Relaxed structures: HfZr2TiO8

A uniaxial stress strained HfZr2TiO8 along [001]. Positive strain is tensile. Indices refer to the conventional cell of the ordered crystal (I-42m). The atoms and the rest of the lattice relaxed, so that the only stress is the imposed one.

HfZr2TiO8 (I-42m), -1.6% uniaxial strain along [001], relaxed in PBE (Quantum ESPRESSO):
{"group": "I-42m", "cell": {"a": 5.078, "c": 10.366}, "sites": [["Hf", "2b", 0, 0, 0.5], ["O", "8i", 0.2058, 0.2058, 0.6566], ["O", "8i", 0.2228, 0.2228, 0.9084], ["Ti", "2a", 0, 0, 0], ["Zr", "4d", 0, 0.5, 0.25]]}

HfZr2TiO8 (I-42m), -0.8% uniaxial strain along [001], relaxed in PBE (Quantum ESPRESSO):
{"group": "I-42m", "cell": {"a": 5.071, "c": 10.451}, "sites": [["Hf", "2b", 0, 0, 0.5], ["O", "8i", 0.2057, 0.2057, 0.6573], ["O", "8i", 0.2232, 0.2232, 0.9092], ["Ti", "2a", 0, 0, 0], ["Zr", "4d", 0, 0.5, 0.25]]}

HfZr2TiO8 (I-42m), +0.8% uniaxial strain along [001], relaxed in PBE (Quantum ESPRESSO):
{"group": "Fmm2", "cell": {"a": 7.152, "b": 7.154, "c": 10.619}, "sites": [["Hf", "4a", 0, 0, 0.5], ["O", "8c", 0, 0.2054, 0.3412], ["O", "8c", 0, 0.2241, 0.089], ["O", "8d", 0.2056, 0, 0.6588], ["O", "8d", 0.2239, 0, 0.911], ["Ti", "4a", 0, 0, 0.0001], ["Zr", "8b", 0.25, 0.25, 0.25]]}

HfZr2TiO8 (I-42m), +1.6% uniaxial strain along [001], relaxed in PBE (Quantum ESPRESSO):
{"group": "Fmm2", "cell": {"a": 7.143, "b": 7.145, "c": 10.703}, "sites": [["Hf", "4a", 0, 0, 0.5], ["O", "8c", 0, 0.2055, 0.3405], ["O", "8c", 0, 0.2245, 0.0881], ["O", "8d", 0.2056, 0, 0.6595], ["O", "8d", 0.2244, 0, 0.9119], ["Ti", "4a", 0, 0, 0.0001], ["Zr", "8b", 0.25, 0.25, 0.25]]}

HfZr2TiO8 (I-42m), +1.6% uniaxial strain along [001], other dimensions held, relaxed in PBE (Quantum ESPRESSO):
{"group": "I-42m", "cell": {"a": 5.065, "c": 10.703}, "sites": [["Hf", "2a", 0, 0, 0], ["O", "8i", 0.2051, 0.2051, 0.1598], ["O", "8i", 0.2243, 0.2243, 0.4121], ["Ti", "2b", 0, 0, 0.5], ["Zr", "4d", 0, 0.5, 0.25]]}
